Relaxed structures: In8Al

The outermost plane of In on both faces of a (100) film of In8Al was replaced by Ga, Cd or Pb. The film has 18 atoms in its cell. They relaxed, at the in-plane lattice that an earlier step gave it.

A (100) film of In8Al, about 10 Å thick, relaxed in PBEsol (our DFT code):
18
Lattice="10.1276 0 0 0 4.3288 0 0 0 21.5131" pbc="T T F"
In 0 0 6.656
In 3.553 0 6.921
In 6.574 0 6.921
In 1.78 2.164 8.22
In 8.348 2.164 8.22
Al 5.064 2.164 8.632
In 0 0 9.845
In 3.426 0 10.066
In 6.702 0 10.066
In 1.638 2.164 11.447
In 8.49 2.164 11.447
In 5.064 2.164 11.668
Al 0 0 12.881
In 3.284 0 13.293
In 6.844 0 13.293
In 1.51 2.164 14.592
In 8.617 2.164 14.592
In 5.064 2.164 14.857

A (100) film of In8Al, about 10 Å thick, relaxed in r2SCAN (VASP):
18
Lattice="10.1276 0 0 0 4.3288 0 0 0 21.5131" pbc="T T F"
In 0 0 6.586
In 3.569 0 6.916
In 6.558 0 6.916
In 1.801 2.164 8.185
In 8.327 2.164 8.185
Al 5.064 2.164 8.675
In 0 0 9.802
In 3.435 0 10.078
In 6.692 0 10.078
In 1.628 2.164 11.435
In 8.499 2.164 11.435
In 5.064 2.164 11.711
Al 0 0 12.839
In 3.263 0 13.329
In 6.865 0 13.329
In 1.494 2.164 14.597
In 8.633 2.164 14.597
In 5.064 2.164 14.928

A (100) film of In8Al, about 10 Å thick, with Ga for the outermost In, relaxed in PBEsol (our DFT code):
18
Lattice="10.1276 0 0 0 4.3288 0 0 0 21.2021" pbc="T T F"
In 3.543 0 6.743
In 6.584 0 6.743
Ga 0 0 6.846
In 1.724 2.164 8.011
In 8.404 2.164 8.011
Al 5.064 2.164 8.427
In 0 0 9.781
In 3.404 0 9.889
In 6.723 0 9.889
In 1.66 2.164 11.313
In 8.468 2.164 11.313
In 5.064 2.164 11.421
Al 0 0 12.775
In 3.34 0 13.191
In 6.788 0 13.191
Ga 5.064 2.164 14.357
In 1.521 2.164 14.46
In 8.607 2.164 14.46

A (100) film of In8Al, about 10 Å thick, with Ga for the outermost In, relaxed in r2SCAN (VASP):
18
Lattice="10.1276 0 0 0 4.3288 0 0 0 21.2021" pbc="T T F"
Ga 0 0 6.821
In 3.575 0 6.759
In 6.553 0 6.759
In 1.736 2.164 7.93
In 8.392 2.164 7.93
Al 5.064 2.164 8.474
In 0 0 9.748
In 3.418 0 9.916
In 6.71 0 9.916
In 1.646 2.164 11.287
In 8.481 2.164 11.287
In 5.064 2.164 11.454
Al 0 0 12.728
In 3.328 0 13.272
In 6.8 0 13.272
In 1.489 2.164 14.443
Ga 5.064 2.164 14.381
In 8.639 2.164 14.443

A (100) film of In8Al, about 10 Å thick, with Cd for the outermost In, relaxed in PBEsol (our DFT code):
18
Lattice="10.1276 0 0 0 4.3288 0 0 0 21.2021" pbc="T T F"
In 3.512 0 6.73
In 6.616 0 6.73
Cd 0 0 6.789
In 1.725 2.164 8.05
In 8.403 2.164 8.05
Al 5.064 2.164 8.355
In 0 0 9.87
In 3.379 0 9.853
In 6.748 0 9.853
In 1.685 2.164 11.349
In 5.064 2.164 11.333
In 8.443 2.164 11.349
Al 0 0 12.847
In 3.339 0 13.152
In 6.789 0 13.152
Cd 5.064 2.164 14.413
In 1.552 2.164 14.472
In 8.576 2.164 14.472

A (100) film of In8Al, about 10 Å thick, with Cd for the outermost In, relaxed in r2SCAN (VASP):
18
Lattice="10.1276 0 0 0 4.3288 0 0 0 21.2021" pbc="T T F"
Cd 0 0 6.695
In 3.534 0 6.716
In 6.593 0 6.716
In 1.732 2.164 8.007
In 8.396 2.164 8.007
Al 5.064 2.164 8.392
In 0 0 9.833
In 3.388 0 9.856
In 6.739 0 9.856
In 1.676 2.164 11.346
In 8.452 2.164 11.346
In 5.064 2.164 11.369
Al 0 0 12.81
In 3.332 0 13.195
In 6.796 0 13.195
In 1.53 2.164 14.486
Cd 5.064 2.164 14.507
In 8.598 2.164 14.486

A (100) film of In8Al, about 10 Å thick, with Pb for the outermost In, relaxed in PBEsol (our DFT code):
18
Lattice="10.1276 0 0 0 4.3288 0 0 0 21.2021" pbc="T T F"
In 3.533 0 6.643
In 6.594 0 6.643
Pb 0 0 6.775
In 1.905 2.164 8.128
In 8.222 2.164 8.128
Al 5.064 2.164 8.223
In 0 0 9.857
In 3.433 0 9.854
In 6.695 0 9.854
In 1.631 2.164 11.348
In 5.064 2.164 11.345
In 8.496 2.164 11.348
Al 0 0 12.979
In 3.158 0 13.075
In 6.969 0 13.075
Pb 5.064 2.164 14.427
In 1.531 2.164 14.559
In 8.597 2.164 14.559

A (100) film of In8Al, about 10 Å thick, with Pb for the outermost In, relaxed in r2SCAN (VASP):
18
Lattice="10.1276 0 0 0 4.3288 0 0 0 21.2021" pbc="T T F"
In 3.545 0 6.557
In 6.583 0 6.557
Pb 0 0 6.818
In 1.962 2.164 8.122
In 8.166 2.164 8.122
Al 5.064 2.164 8.168
In 3.446 0 9.824
In 6.681 0 9.824
In 0 0 9.886
In 5.064 2.164 11.316
In 1.618 2.164 11.378
In 8.51 2.164 11.378
Al 0 0 13.034
In 3.102 0 13.081
In 7.025 0 13.081
Pb 5.064 2.164 14.384
In 1.519 2.164 14.645
In 8.609 2.164 14.645
